Relaxed structures: Ga5AlAs3Sb3

One point defect at a time was put into Ga5AlAs3Sb3: Ga vacancy (site 2 of 5); Al-on-Ga antisite (site 5 of 5); Al-on-As antisite (site 2 of 3). The perfect cell has 24 atoms. Its lattice was held, and the atoms relaxed.

Ga5AlAs3Sb3 (Pm), relaxed in r2SCAN (VASP):
{"group": "Pm", "cell": {"a": 7.248, "b": 4.185, "c": 10.238, "beta": 90.04}, "sites": [["Al", "1a", 0.0021, 0, 0.9893], ["As", "1a", 0.0035, 0, 0.7492], ["As", "1a", 0.3334, 0, 0.4234], ["As", "1b", 0.4982, 0.5, 0.7439], ["Ga", "1a", 0.3349, 0, 0.6665], ["Ga", "1a", 0.6516, 0, 0.3369], ["Ga", "1b", 0.1802, 0.5, 0.3433], ["Ga", "1b", 0.4968, 0.5, 0.9831], ["Ga", "1b", 0.8335, 0.5, 0.679], ["Sb", "1a", 0.6631, 0, 0.0779], ["Sb", "1b", 0.1699, 0.5, 0.0851], ["Sb", "1b", 0.8328, 0.5, 0.4224]]}

A neutral Ga vacancy (site 2 of 5) in Ga5AlAs3Sb3 (Pm), 24-atom cell, relaxed in r2SCAN (VASP):
23
Lattice="0 8.3703 0 -7.2482 -4.1851 -0.0024 0.0034 4.1851 10.2377" pbc="T T T"
Al -7.212 4.185 0.115
Al -0.043 4.185 0.146
Ga -3.573 2.165 0.15
Ga -3.573 6.205 0.15
As -3.631 2.089 2.616
As -7.218 4.185 2.576
As -0.025 4.185 2.623
As -3.631 6.281 2.616
Ga -4.852 0 3.437
Ga -1.216 2.065 3.379
Ga -4.809 4.185 3.425
Ga -1.216 6.305 3.379
As -4.752 0 5.914
As -4.821 4.185 5.915
Sb -1.326 1.819 6.032
Sb -1.326 6.551 6.032
Ga -5.963 2.065 6.663
Ga -2.462 4.185 6.722
Ga -5.963 6.305 6.663
Sb -2.397 8.37 9.149
Sb -5.986 2.115 9.346
Sb -5.986 6.256 9.346
Sb -2.435 4.185 9.403

A neutral Ga vacancy (site 2 of 5) in Ga5AlAs3Sb3 (Pm), 24-atom cell, relaxed in PBEsol (GPAW):
23
Lattice="0 8.3647 0 -7.2437 -4.1824 -0.0067 0.0094 4.1824 10.2354" pbc="T T T"
Ga -3.564 2.181 0.126
Al -7.208 4.182 0.106
Al -0.076 4.182 0.148
Ga -3.564 6.184 0.126
As -3.625 2.09 2.607
As -7.213 4.182 2.581
As -0.03 4.182 2.643
As -3.625 6.275 2.607
Ga -4.842 0 3.443
Ga -1.219 2.058 3.403
Ga -4.804 4.182 3.428
Ga -1.219 6.306 3.403
As -4.666 0 5.938
As -4.815 4.182 5.924
Sb -1.342 1.773 6.065
Sb -1.342 6.592 6.065
Ga -5.964 2.049 6.649
Ga -5.964 6.316 6.649
Ga -2.434 4.182 6.708
Sb -2.389 8.365 9.047
Sb -5.982 2.123 9.335
Sb -5.982 6.242 9.335
Sb -2.428 4.182 9.389

A neutral Al-on-Ga antisite (site 5 of 5) in Ga5AlAs3Sb3 (Pm), 24-atom cell, relaxed in r2SCAN (VASP):
24
Lattice="0 8.3703 0 -7.2482 -4.1851 -0.0024 0.0034 4.1851 10.2377" pbc="T T T"
Al -7.232 0.003 0.109
Al -7.232 4.182 0.109
Ga -3.646 2.093 0.169
Ga -3.648 6.278 0.169
As -7.225 -0.001 2.567
As -3.637 2.093 2.616
As -7.225 4.186 2.567
As -3.638 6.278 2.62
Ga -1.211 2.093 3.293
Ga -1.208 6.278 3.288
Ga -4.82 0.003 3.411
Ga -4.82 4.182 3.411
As -4.83 0.006 5.901
Sb -1.205 2.093 5.918
As -4.83 4.179 5.901
Sb -1.214 6.278 5.915
Ga -5.945 2.093 6.724
Al -5.916 6.278 6.709
Ga -2.522 4.181 6.787
Ga -2.522 8.375 6.787
Sb -6.017 2.093 9.368
Sb -2.439 4.184 9.441
Sb -6.013 6.278 9.363
Sb -2.439 8.371 9.441

A neutral Al-on-Ga antisite (site 5 of 5) in Ga5AlAs3Sb3 (Pm), 24-atom cell, relaxed in PBEsol (GPAW):
24
Lattice="0 8.3647 0 -7.2437 -4.1824 -0.0067 0.0094 4.1824 10.2354" pbc="T T T"
Al -7.227 0.003 0.103
Al -7.227 4.179 0.103
Ga -3.642 2.091 0.158
Ga -3.645 6.274 0.159
As -7.219 -0.001 2.565
As -3.633 2.091 2.615
As -7.219 4.184 2.565
As -3.634 6.274 2.619
Ga -1.208 2.091 3.294
Ga -1.204 6.274 3.289
Ga -4.817 0.003 3.404
Ga -4.817 4.18 3.404
As -4.827 0.005 5.899
Sb -1.2 2.091 5.917
As -4.827 4.177 5.899
Sb -1.21 6.274 5.913
Ga -5.946 2.091 6.725
Al -5.916 6.274 6.709
Ga -2.512 4.178 6.787
Ga -2.512 8.369 6.787
Sb -6.009 2.091 9.361
Sb -2.427 4.181 9.433
Sb -6.005 6.274 9.355
Sb -2.427 8.366 9.433

A neutral Al-on-As antisite (site 2 of 3) in Ga5AlAs3Sb3 (Pm), 24-atom cell, relaxed in r2SCAN (VASP):
24
Lattice="0 8.3703 0 -7.2482 -4.1851 -0.0024 0.0034 4.1851 10.2377" pbc="T T T"
Al -7.231 4.185 0.112
Al -7.239 0 0.162
Ga -3.641 2.097 0.155
Ga -3.641 6.273 0.155
As -3.646 2.089 2.589
As -7.231 4.185 2.567
As -0.005 4.185 2.585
As -3.646 6.281 2.589
Ga -1.229 2.092 3.289
Ga -1.229 6.279 3.289
Ga -4.843 0 3.41
Ga -4.814 4.185 3.386
Al -4.874 0 5.868
Sb -1.185 2.068 5.928
As -4.816 4.185 5.891
Sb -1.185 6.302 5.928
Ga -5.892 2.128 6.745
Ga -5.892 6.242 6.745
Ga -2.507 4.185 6.772
Ga -2.549 8.37 6.835
Sb -6.023 2.113 9.368
Sb -2.434 4.185 9.419
Sb -6.023 6.257 9.368
Sb -2.415 8.37 9.431

A neutral Al-on-As antisite (site 2 of 3) in Ga5AlAs3Sb3 (Pm), 24-atom cell, relaxed in PBEsol (GPAW):
24
Lattice="0 8.3647 0 -7.2437 -4.1824 -0.0067 0.0094 4.1824 10.2354" pbc="T T T"
Ga -3.635 2.097 0.146
Al -7.231 4.182 0.106
Ga -3.635 6.267 0.146
Al -7.234 0 0.16
As -3.641 2.087 2.592
As -7.224 4.182 2.566
As -0.006 4.182 2.594
As -3.641 6.278 2.592
Ga -1.224 2.087 3.289
Ga -1.224 6.278 3.289
Ga -4.839 0 3.389
Ga -4.811 4.182 3.375
Al -4.883 0 5.858
Sb -1.178 2.062 5.924
As -4.801 4.182 5.882
Sb -1.178 6.303 5.924
Ga -5.895 2.135 6.754
Ga -2.485 4.182 6.768
Ga -5.895 6.229 6.754
Ga -2.55 8.365 6.83
Sb -6.015 2.111 9.367
Sb -2.425 4.182 9.409
Sb -6.015 6.253 9.367
Sb -2.4 8.365 9.422
